Relaxed structures: Ti3TaRu4

Films of Ti3TaRu4 with (110) faces were cut to different thicknesses. Each has the bulk's composition, and bare surfaces. The in-plane lattice was held at the bulk's, and all atoms relaxed.

Ti3TaRu4 (P4/mmm), relaxed in PBEsol:
{"group": "P4/mmm", "cell": {"a": 3.069, "c": 12.284}, "sites": [["Ru", "2h", 0.5, 0.5, 0.1298], ["Ru", "2h", 0.5, 0.5, 0.3762], ["Ta", "1a", 0, 0, 0], ["Ti", "1b", 0, 0, 0.5], ["Ti", "2g", 0, 0, 0.2552]]}

The (110) surface of Ti3TaRu4 (P4/mmm), 4.3 Å film, relaxed in r2SCAN:
16
Lattice="12.3542 0 0 0 4.3682 0 0 0 15.1703" pbc="T T F"
Ta 0 2.184 6.503
Ti 3.131 2.184 6.537
Ti 9.224 2.184 6.537
Ru 1.541 0 6.634
Ru 4.63 0 6.647
Ru 7.725 0 6.647
Ru 10.813 0 6.634
Ti 6.177 2.184 6.552
Ru 1.541 2.184 8.537
Ru 4.63 2.184 8.523
Ru 7.725 2.184 8.523
Ru 10.813 2.184 8.537
Ti 3.131 0 8.633
Ti 6.177 0 8.618
Ti 9.224 0 8.633
Ta 0 0 8.668

The (110) surface of Ti3TaRu4 (P4/mmm), 4.3 Å film, relaxed in PBEsol:
16
Lattice="12.2839 0 0 0 4.3404 0 0 0 15.1703" pbc="T T F"
Ta 0 2.17 6.506
Ti 3.115 2.17 6.542
Ti 9.169 2.17 6.542
Ru 1.538 0 6.637
Ru 10.746 0 6.637
Ti 6.142 2.17 6.557
Ru 4.605 0 6.652
Ru 7.679 0 6.652
Ru 1.538 2.17 8.533
Ru 4.605 2.17 8.518
Ru 7.679 2.17 8.518
Ru 10.746 2.17 8.533
Ti 3.115 0 8.628
Ti 6.142 0 8.613
Ti 9.169 0 8.628
Ta 0 0 8.664

The (110) surface of Ti3TaRu4 (P4/mmm), 6.5 Å film, relaxed in r2SCAN:
24
Lattice="12.3542 0 0 0 4.3682 0 0 0 17.3406" pbc="T T F"
Ta 0 2.184 6.431
Ti 3.113 2.184 6.474
Ti 6.177 2.184 6.523
Ti 9.241 2.184 6.474
Ru 1.549 0 6.604
Ru 4.634 0 6.63
Ru 7.721 0 6.63
Ru 10.805 0 6.604
Ta 0 0 8.67
Ti 3.139 0 8.67
Ti 6.177 0 8.67
Ti 9.215 0 8.67
Ru 1.548 2.184 8.67
Ru 4.628 2.184 8.67
Ru 7.726 2.184 8.67
Ru 10.807 2.184 8.67
Ru 1.549 0 10.737
Ru 4.634 0 10.711
Ru 7.721 0 10.711
Ru 10.805 0 10.737
Ti 6.177 2.184 10.817
Ta 0 2.184 10.91
Ti 3.113 2.184 10.867
Ti 9.241 2.184 10.867

The (110) surface of Ti3TaRu4 (P4/mmm), 6.5 Å film, relaxed in PBEsol:
24
Lattice="12.2839 0 0 0 4.3404 0 0 0 17.3406" pbc="T T F"
Ta 0 2.17 6.448
Ti 3.101 2.17 6.488
Ti 6.142 2.17 6.537
Ti 9.183 2.17 6.488
Ru 1.546 0 6.609
Ru 4.608 0 6.642
Ru 7.676 0 6.642
Ru 10.738 0 6.609
Ta 0 0 8.67
Ti 3.122 0 8.67
Ti 6.142 0 8.67
Ti 9.162 0 8.67
Ru 1.548 2.17 8.67
Ru 4.604 2.17 8.67
Ru 7.68 2.17 8.67
Ru 10.736 2.17 8.67
Ru 1.546 0 10.731
Ru 4.608 0 10.699
Ru 7.676 0 10.699
Ru 10.738 0 10.731
Ti 6.142 2.17 10.804
Ta 0 2.17 10.892
Ti 3.101 2.17 10.853
Ti 9.183 2.17 10.853

The (110) surface of Ti3TaRu4 (P4/mmm), 8.7 Å film, relaxed in r2SCAN:
32
Lattice="12.3542 0 0 0 4.3682 0 0 0 19.5109" pbc="T T F"
Ta 0 2.184 6.385
Ti 3.114 2.184 6.446
Ti 9.24 2.184 6.446
Ti 6.177 2.184 6.506
Ru 1.551 0 6.613
Ru 4.634 0 6.649
Ru 7.72 0 6.649
Ru 10.803 0 6.613
Ta 0 0 8.617
Ti 3.143 0 8.628
Ti 6.177 0 8.643
Ti 9.211 0 8.628
Ru 1.553 2.184 8.648
Ru 10.801 2.184 8.648
Ru 4.631 2.184 8.67
Ru 7.724 2.184 8.67
Ru 4.631 0 10.841
Ru 7.724 0 10.841
Ru 1.553 0 10.863
Ru 10.801 0 10.863
Ta 0 2.184 10.894
Ti 3.143 2.184 10.883
Ti 6.177 2.184 10.868
Ti 9.211 2.184 10.883
Ru 1.551 2.184 12.898
Ru 4.634 2.184 12.862
Ru 7.72 2.184 12.862
Ru 10.803 2.184 12.898
Ti 6.177 0 13.005
Ta 0 0 13.126
Ti 3.114 0 13.065
Ti 9.24 0 13.065

The (110) surface of Ti3TaRu4 (P4/mmm), 8.7 Å film, relaxed in PBEsol:
32
Lattice="12.2839 0 0 0 4.3404 0 0 0 19.5109" pbc="T T F"
Ta 0 2.17 6.404
Ti 3.099 2.17 6.474
Ti 6.142 2.17 6.526
Ti 9.185 2.17 6.474
Ru 1.546 0 6.623
Ru 10.738 0 6.623
Ru 4.611 0 6.664
Ru 7.673 0 6.664
Ta 0 0 8.626
Ti 3.126 0 8.639
Ti 9.157 0 8.639
Ti 6.142 0 8.652
Ru 1.552 2.17 8.653
Ru 4.606 2.17 8.676
Ru 7.678 2.17 8.676
Ru 10.731 2.17 8.653
Ru 4.606 0 10.835
Ru 7.678 0 10.835
Ru 1.552 0 10.858
Ru 10.731 0 10.858
Ta 0 2.17 10.885
Ti 3.126 2.17 10.872
Ti 6.142 2.17 10.859
Ti 9.157 2.17 10.872
Ru 4.611 2.17 12.847
Ru 7.673 2.17 12.847
Ru 1.546 2.17 12.888
Ru 10.738 2.17 12.888
Ti 3.099 0 13.037
Ti 6.142 0 12.985
Ti 9.185 0 13.037
Ta 0 0 13.107

The (110) surface of Ti3TaRu4 (P4/mmm), 10.9 Å film, relaxed in r2SCAN:
40
Lattice="12.3542 0 0 0 4.3682 0 0 0 21.6813" pbc="T T F"
Ta 0 2.184 6.366
Ti 3.114 2.184 6.418
Ti 9.24 2.184 6.418
Ti 6.177 2.184 6.472
Ru 1.554 0 6.608
Ru 10.8 0 6.608
Ru 4.634 0 6.653
Ru 7.72 0 6.653
Ta 0 0 8.593
Ti 3.146 0 8.615
Ti 6.177 0 8.634
Ti 9.208 0 8.615
Ru 1.557 2.184 8.652
Ru 4.633 2.184 8.674
Ru 7.721 2.184 8.674
Ru 10.797 2.184 8.652
Ru 1.561 0 10.841
Ru 4.633 0 10.841
Ru 7.721 0 10.841
Ru 10.793 0 10.841
Ta 0 2.184 10.841
Ti 3.148 2.184 10.841
Ti 6.177 2.184 10.841
Ti 9.206 2.184 10.841
Ti 6.177 0 13.047
Ru 1.557 2.184 13.029
Ru 4.633 2.184 13.007
Ru 7.721 2.184 13.007
Ru 10.797 2.184 13.029
Ta 0 0 13.088
Ti 3.146 0 13.066
Ti 9.208 0 13.066
Ru 4.634 0 15.029
Ru 7.72 0 15.029
Ru 1.554 0 15.073
Ru 10.8 0 15.073
Ti 6.177 2.184 15.209
Ta 0 2.184 15.315
Ti 3.114 2.184 15.263
Ti 9.24 2.184 15.263

The (110) surface of Ti3TaRu4 (P4/mmm), 10.9 Å film, relaxed in PBEsol:
40
Lattice="12.2839 0 0 0 4.3404 0 0 0 21.6813" pbc="T T F"
Ta 0 2.17 6.4
Ti 3.101 2.17 6.449
Ti 9.183 2.17 6.449
Ti 6.142 2.17 6.507
Ru 1.552 0 6.625
Ru 10.732 0 6.625
Ru 4.61 0 6.676
Ru 7.674 0 6.676
Ta 0 0 8.612
Ti 3.129 0 8.633
Ti 9.155 0 8.633
Ti 6.142 0 8.654
Ru 1.558 2.17 8.658
Ru 4.609 2.17 8.684
Ru 7.675 2.17 8.684
Ru 10.726 2.17 8.658
Ru 1.561 0 10.841
Ru 4.609 0 10.841
Ru 7.675 0 10.841
Ru 10.723 0 10.841
Ta 0 2.17 10.841
Ti 3.128 2.17 10.841
Ti 6.142 2.17 10.841
Ti 9.156 2.17 10.841
Ti 3.129 0 13.049
Ti 6.142 0 13.027
Ti 9.155 0 13.049
Ru 1.558 2.17 13.023
Ru 4.609 2.17 12.997
Ru 7.675 2.17 12.997
Ru 10.726 2.17 13.023
Ta 0 0 13.069
Ru 4.61 0 15.006
Ru 7.674 0 15.006
Ru 1.552 0 15.056
Ru 10.732 0 15.056
Ti 3.101 2.17 15.233
Ti 6.142 2.17 15.174
Ti 9.183 2.17 15.233
Ta 0 2.17 15.281
